Relaxed structures: KCdCl3

In KCdCl3, every Cd atom was replaced by Ca, Cu, Hg or Pb. Each began in the structure of KCdCl3, and the atoms and the lattice relaxed within its symmetry.

KCdCl3 (Pm-3m), unstable to distortion according to a learned potential, relaxed in PBE (VASP):
{"group": "Pm-3m", "cell": {"a": 5.26}, "sites": [["Cd", "1b", 0.5, 0.5, 0.5], ["Cl", "3c", 0, 0.5, 0.5], ["K", "1a", 0, 0, 0]]}

KCdCl3 (Pm-3m), unstable to distortion according to a learned potential, relaxed in LAK (VASP):
{"group": "Pm-3m", "cell": {"a": 5.23}, "sites": [["Cd", "1b", 0.5, 0.5, 0.5], ["Cl", "3c", 0, 0.5, 0.5], ["K", "1a", 0, 0, 0]]}

KCdCl3 (Pm-3m), unstable to distortion according to a learned potential, relaxed in optB88-vdW (SIESTA):
{"group": "Pm-3m", "cell": {"a": 5.231}, "sites": [["Cd", "1b", 0.5, 0.5, 0.5], ["Cl", "3c", 0, 0.5, 0.5], ["K", "1a", 0, 0, 0]]}

KCaCl3 (Pm-3m), unstable to distortion according to a learned potential, relaxed in PBE (VASP):
{"group": "Pm-3m", "cell": {"a": 5.4}, "sites": [["Ca", "1b", 0.5, 0.5, 0.5], ["Cl", "3c", 0, 0.5, 0.5], ["K", "1a", 0, 0, 0]]}

KCaCl3 (Pm-3m), unstable to distortion according to a learned potential, relaxed in LAK (VASP):
{"group": "Pm-3m", "cell": {"a": 5.348}, "sites": [["Ca", "1b", 0.5, 0.5, 0.5], ["Cl", "3c", 0, 0.5, 0.5], ["K", "1a", 0, 0, 0]]}

KCaCl3 (Pm-3m), unstable to distortion according to a learned potential, relaxed in optB88-vdW (SIESTA):
{"group": "Pm-3m", "cell": {"a": 5.342}, "sites": [["Ca", "1b", 0.5, 0.5, 0.5], ["Cl", "3c", 0, 0.5, 0.5], ["K", "1a", 0, 0, 0]]}

KCuCl3 (Pm-3m), unstable to distortion according to a learned potential, relaxed in PBE (VASP):
{"group": "Pm-3m", "cell": {"a": 4.859}, "sites": [["Cl", "3c", 0, 0.5, 0.5], ["Cu", "1b", 0.5, 0.5, 0.5], ["K", "1a", 0, 0, 0]]}

KCuCl3 (Pm-3m), unstable to distortion according to a learned potential, relaxed in LAK (VASP):
{"group": "Pm-3m", "cell": {"a": 4.843}, "sites": [["Cl", "3c", 0, 0.5, 0.5], ["Cu", "1b", 0.5, 0.5, 0.5], ["K", "1a", 0, 0, 0]]}

KCuCl3 (Pm-3m), unstable to distortion according to a learned potential, relaxed in optB88-vdW (SIESTA):
{"group": "Pm-3m", "cell": {"a": 4.857}, "sites": [["Cl", "3c", 0, 0.5, 0.5], ["Cu", "1b", 0.5, 0.5, 0.5], ["K", "1a", 0, 0, 0]]}

KHgCl3 (Pm-3m), unstable to distortion according to a learned potential, relaxed in PBE (VASP):
{"group": "Pm-3m", "cell": {"a": 5.339}, "sites": [["Cl", "3c", 0, 0.5, 0.5], ["Hg", "1b", 0.5, 0.5, 0.5], ["K", "1a", 0, 0, 0]]}

KHgCl3 (Pm-3m), unstable to distortion according to a learned potential, relaxed in LAK (VASP):
{"group": "Pm-3m", "cell": {"a": 5.329}, "sites": [["Cl", "3c", 0, 0.5, 0.5], ["Hg", "1b", 0.5, 0.5, 0.5], ["K", "1a", 0, 0, 0]]}

KHgCl3 (Pm-3m), unstable to distortion according to a learned potential, relaxed in optB88-vdW (SIESTA):
{"group": "Pm-3m", "cell": {"a": 5.326}, "sites": [["Cl", "3c", 0, 0.5, 0.5], ["Hg", "1b", 0.5, 0.5, 0.5], ["K", "1a", 0, 0, 0]]}

KPbCl3 (Pm-3m), unstable to distortion according to a learned potential, relaxed in PBE (VASP):
{"group": "Pm-3m", "cell": {"a": 5.69}, "sites": [["Cl", "3c", 0, 0.5, 0.5], ["K", "1a", 0, 0, 0], ["Pb", "1b", 0.5, 0.5, 0.5]]}

KPbCl3 (Pm-3m), unstable to distortion according to a learned potential, relaxed in LAK (VASP):
{"group": "Pm-3m", "cell": {"a": 5.695}, "sites": [["Cl", "3c", 0, 0.5, 0.5], ["K", "1a", 0, 0, 0], ["Pb", "1b", 0.5, 0.5, 0.5]]}

KPbCl3 (Pm-3m), unstable to distortion according to a learned potential, relaxed in optB88-vdW (SIESTA):
{"group": "Pm-3m", "cell": {"a": 5.671}, "sites": [["Cl", "3c", 0, 0.5, 0.5], ["K", "1a", 0, 0, 0], ["Pb", "1b", 0.5, 0.5, 0.5]]}

KCuCl3 (Pm-3m), held on the lattice of KCdCl3, spin-polarized, relaxed in PBE (VASP):
{"group": "Pm-3m", "cell": {"a": 5.26}, "sites": [["Cl", "3c", 0, 0.5, 0.5], ["Cu", "1b", 0.5, 0.5, 0.5], ["K", "1a", 0, 0, 0]]}

KCuCl3 (Pm-3m), held on the lattice of KCdCl3, spin-polarized, relaxed in LAK (VASP) (doubtful):
{"group": "Pm-3m", "cell": {"a": 5.231}, "sites": [["Cl", "3c", 0, 0.5, 0.5], ["Cu", "1b", 0.5, 0.5, 0.5], ["K", "1a", 0, 0, 0]]}

KCuCl3 (Pm-3m), held on the lattice of KCdCl3, spin-polarized, relaxed in optB88-vdW (SIESTA):
{"group": "Pm-3m", "cell": {"a": 5.23}, "sites": [["Cl", "3c", 0, 0.5, 0.5], ["Cu", "1b", 0.5, 0.5, 0.5], ["K", "1a", 0, 0, 0]]}
